Monoclinic LaY3Sb2Se2 from first principles

This crystal was derived from La2SbSe (R-3m) by replacing 75% of the La by Y in an ordered pattern.

How was it computed?
Structure relaxed by r2SCAN in a DFT program. Relaxed separately: PBEsol and the machine-learned potential PET-OMat-S.

Computing times, on virtual CPUs of a shared AMD EPYC server
Method | k-points | One run
r2SCAN | 9×5×5 | 2.9 min on 1 CPU
PBEsol | 9×5×5 | 2.3 min on 1 CPU
PET-OMat-S | n/a | under 1 s on 1 CPU
One run is the wall time to compute the 8-atom cell from scratch, at fixed geometry with those k-points, plus any analysis of its bands, orbitals and charges, which differs between methods.

The density of states is a broadened average over interpolated bands, and can be 20% or more from the value at the Fermi level itself.

Where are the atoms?
The crystal is monoclinic (Pm). Its primitive cell in extended XYZ format, in Å:
8
Lattice="-4.3089 0 0 0 2.4873 -6.9885 0 -7.4703 -0.003" pbc="T T T"
Se -2.154 1.17 -3.567
Se 0 -2.423 -3.529
Sb 0 2.449 -6.951
Sb -2.154 -1.207 -6.923
La 0 -4.977 -1.838
Y -2.154 -1.25 -1.791
Y -2.154 -3.73 -5.191
Y 0 -0.007 -5.162

What does the calculation predict?
Property | r2SCAN | PBEsol | PET-OMat-S
Formation energy (eV/atom) | −1.761 | −1.556 | −1.513
Volume per atom (Å³) | 28.12 | 26.95 | 28.11
Bulk modulus (GPa) | n/a | 72 | 64
Density of states within 0.4 eV of E_F (states/eV per atom) | 0.40 | 0.40 | n/a
Shear modulus (GPa) | n/a | 40 | 33
Debye temperature from elasticity (K) | n/a | 279 | 258

It has no band gap in r2SCAN, and the states at the Fermi level are mainly Y d and La d.

What is known of its stability?
At 0 K, r2SCAN finds no imaginary vibration at the zone centre. Its r2SCAN energy of mixing from La2SbSe and Y2SbSe in the R-3m structure is +10 meV/atom.